Computed properties of CaYLi2Pb2 (P-3m1)

This crystal was built from CaYCu2Sn2 (P-3m1) by replacing Cu by Li, then replacing Sn by Pb.

r2SCAN: meta-GGA DFT (our DFT code), gave the structure
PBEsol: plane-wave DFT (our DFT code), relaxed for itself
PET-OMat-S: machine-learned potential, relaxed for itself

Computing times, on virtual CPUs of a shared AMD EPYC server
Method | k-points | One run
r2SCAN (our DFT code) | 10×10×6 | 52 s on 1 CPU
r2SCAN (VASP) | 10×10×6 | not given
PBEsol (our DFT code) | 10×10×6 | 33 s on 1 CPU
r2SCAN+SOC (our DFT code) | 10×10×6 | 94 s on 1 CPU
OFR2 (VASP) | 10×10×6 | not given
HSE06 (our DFT code) | 8×8×5 | 31 s on 4 CPUs
HSE12s (our DFT code) | 8×8×5 | 32 s on 4 CPUs
PET-OMat-S | n/a | under 1 s on 1 CPU
One run is the wall time to compute the 6-atom cell from scratch, at fixed geometry with those k-points, plus any analysis of its bands, orbitals and charges, which differs between methods.

The density of states is a broadened average over interpolated bands, and can be 20% or more from the value at the Fermi level itself.

The crystal is trigonal (P-3m1). Its primitive cell in POSCAR format:
CaYLi2Pb2
1.0
4.81 0 0
-2.405 4.1655 0
0 0 7.5013
Ca Li Y Pb
1 2 1 2
Direct
0 0 0
0.3333 0.6667 0.27
0.6667 0.3333 0.73
0 0 0.5
0.3333 0.6667 0.7292
0.6667 0.3333 0.2708

Property | r2SCAN | PBEsol | PET-OMat-S
Formation energy (eV/atom) | −0.636 | −0.539 | −0.506
Volume per atom (Å³) | 25.05 | 24.30 | 25.42
Bulk modulus (GPa) | n/a | n/a | 36
Density of states at E_F (states/eV per atom) | 0.43 | 0.45 | n/a
Highest phonon at Γ (cm⁻¹) | n/a | 380 | 365

It has no band gap in r2SCAN. It has none in HSE06 or HSE12s either.

At 0 K, PBEsol finds no imaginary vibration at the zone centre, though PET-OMat-S finds a vibration that is very soft or unstable.